Relaxed structures: InGaPAs

In InGaPAs, one Ga atom in 7 was replaced by Si, Zn or Pb. All runs used one cell of 28 atoms, in which the atoms and the lattice relaxed.

Si substituting for Ga in InGaPAs (R3m), 1 in 7, relaxed in PBEsol (VASP):
{"group": "R3", "cell": {"a": 10.782, "c": 20.091}, "sites": [["As", "3a", 0, 0, 0.7416], ["As", "9b", 0.045, 0.2375, 0.4038], ["As", "9b", 0.1421, 0.7143, 0.7387], ["Ga", "9b", 0.0508, 0.2387, 0.5254], ["Ga", "9b", 0.1397, 0.7116, 0.8602], ["In", "3a", 0, 0, 0.353], ["In", "9b", 0.0468, 0.2347, 0.02], ["In", "9b", 0.1428, 0.7154, 0.3545], ["P", "3a", 0, 0, 0.2269], ["P", "9b", 0.0462, 0.2295, 0.8925], ["P", "9b", 0.1465, 0.7164, 0.2279], ["Si", "3a", 0, 0, 0.8597]]}

Zn substituting for Ga in InGaPAs (R3m), 1 in 7, relaxed in PBEsol (VASP):
{"group": "R3", "cell": {"a": 10.682, "c": 20.272}, "sites": [["As", "3a", 0, 0, 0.4012], ["As", "9b", 0.0478, 0.8102, 0.0709], ["As", "9b", 0.144, 0.4274, 0.4035], ["Ga", "9b", 0.0504, 0.8113, 0.9496], ["Ga", "9b", 0.1398, 0.4275, 0.2824], ["In", "3a", 0, 0, 0.7904], ["In", "9b", 0.0456, 0.8118, 0.4577], ["In", "9b", 0.1413, 0.4262, 0.7915], ["P", "3a", 0, 0, 0.9157], ["P", "9b", 0.0458, 0.8076, 0.5828], ["P", "9b", 0.1426, 0.4283, 0.9159], ["Zn", "3a", 0, 0, 0.2803]]}

Pb substituting for Ga in InGaPAs (R3m), 1 in 7, relaxed in PBEsol (VASP):
{"group": "R3", "cell": {"a": 10.909, "c": 20.185}, "sites": [["As", "3a", 0, 0, 0.2724], ["As", "9b", 0.0484, 0.8116, 0.9302], ["As", "9b", 0.1459, 0.4299, 0.2605], ["Ga", "9b", 0.0422, 0.8114, 0.8084], ["Ga", "9b", 0.1427, 0.4366, 0.1393], ["In", "3a", 0, 0, 0.646], ["In", "9b", 0.0487, 0.8054, 0.3138], ["In", "9b", 0.1396, 0.4231, 0.6447], ["P", "3a", 0, 0, 0.7727], ["P", "9b", 0.0419, 0.8045, 0.44], ["P", "9b", 0.1206, 0.399, 0.7701], ["Pb", "3a", 0, 0, 0.1377]]}
